Relaxed structures: Ni8GeSi7

In Ni8GeSi7, every Ni atom was replaced by Pd or Pt. Each began in the structure of Ni8GeSi7, and the atoms and the lattice relaxed within its symmetry.

Pt8GeSi7 (Cm), relaxed in PBEsol (VASP):
{"group": "Cm", "cell": {"a": 11.873, "b": 7.249, "c": 5.597, "beta": 90.09}, "sites": [["Ge", "2a", 0.1692, 0.5, 0.6797], ["Pt", "2a", 0.0249, 0.5, 0.0041], ["Pt", "2a", 0.0285, 0, 0.9951], ["Pt", "2a", 0.4704, 0, 0.4982], ["Pt", "2a", 0.471, 0.5, 0.4947], ["Pt", "4b", 0.2214, 0.2468, 0.0051], ["Pt", "4b", 0.2814, 0.2433, 0.4993], ["Si", "2a", 0.1671, 0, 0.678], ["Si", "2a", 0.3324, 0, 0.1802], ["Si", "2a", 0.3324, 0.5, 0.177], ["Si", "4b", 0.0823, 0.249, 0.321], ["Si", "4b", 0.417, 0.2498, 0.8211]]}

Pd8GeSi7 (Cm), held on the lattice of Ni8GeSi7, relaxed in PBEsol (VASP):
{"group": "Cm", "cell": {"a": 11.123, "b": 6.685, "c": 5.157, "beta": 90.05}, "sites": [["Ge", "2a", 0.3305, 0, 0.3354], ["Pd", "2a", 0.0335, 0.5, 0.4841], ["Pd", "2a", 0.0361, 0, 0.4849], ["Pd", "2a", 0.4657, 0, 0.9799], ["Pd", "2a", 0.4677, 0.5, 0.9851], ["Pd", "4b", 0.2146, 0.2567, 0.5182], ["Pd", "4b", 0.2838, 0.2548, 0.0129], ["Si", "2a", 0.164, 0.5, 0.8366], ["Si", "2a", 0.1681, 0, 0.8355], ["Si", "2a", 0.3359, 0.5, 0.3358], ["Si", "4b", 0.084, 0.2513, 0.1649], ["Si", "4b", 0.4169, 0.2528, 0.6653]]}
